SnGeIn2S5 (R3m)

SnGeIn2S5 was derived from SnGeSb2Te5 (R3m; itself made from Ge2Bi2Te5 by substitution) by replacing Te by S, then replacing Sb by In.

Method
We optimised the atoms and lattice with plane-wave rVV10 in our DFT code, keeping the symmetry. For comparison we relaxed it with r2SCAN+rVV10 (our DFT code) and vdW-DF3-opt1 (Quantum ESPRESSO).

Computing times, on virtual CPUs of a shared AMD EPYC server
Method | k-points | One run
rVV10 (our DFT code) | 9×9×9 | 89 s on 1 CPU
vdW-DF3-opt1 (Quantum ESPRESSO) | 9×9×9 | not given
r2SCAN+rVV10 (our DFT code) | 9×9×9 | 96 s on 1 CPU
HSE06 (our DFT code) | 5×5×5 | 78 s on 4 CPUs
HSE03 (our DFT code) | 5×5×5 | 60 s on 4 CPUs
One run is the wall time to compute the 9-atom cell from scratch, at fixed geometry with those k-points, plus any analysis of its bands, orbitals and charges, which differs between methods.

The formation energy's elemental references include the S8 molecule. vdW-DF3-opt1 is a nonlocal van der Waals functional of the third generation, whose exchange and kernel were fitted together to molecular dimers. The density of states is a broadened average over interpolated bands, and can be 20% or more from the value at the Fermi level itself. The geometry comes from the rVV10 functional, which tends to make lattice constants too large, by up to about 3%.

Structure
{"space_group": "R3m (No. 160, hexagonal axes)", "abc_angstrom": [3.884, 3.884, 49.068], "angles": [90, 90, 120], "sites": [["Ge", "3a", 0, 0, 0.4964], ["Sn", "3a", 0, 0, 0.086], ["In", "3a", 0, 0, 0.9026], ["In", "3a", 0, 0, 0.3086], ["S", "3a", 0, 0, 0.6033], ["S", "3a", 0, 0, 0.8043], ["S", "3a", 0, 0, 0.2081], ["S", "3a", 0, 0, 0.0002], ["S", "3a", 0, 0, 0.3905]]}

Properties
Property | rVV10 | r2SCAN+rVV10 | vdW-DF3-opt1
Formation energy (eV/atom) | −0.563 | −0.603 | −0.564
Volume per atom (Å³) | 23.74 | 22.96 | 22.15
Bulk modulus (GPa) | 40 | 35 | n/a
Density of states at E_F (states/eV per atom) | 0.22 | 0.17 | 0.21
Shear modulus (GPa) | 17 | 17 | n/a

It has no band gap in rVV10.

Stability
At 0 K, rVV10 finds no imaginary vibration at the zone centre.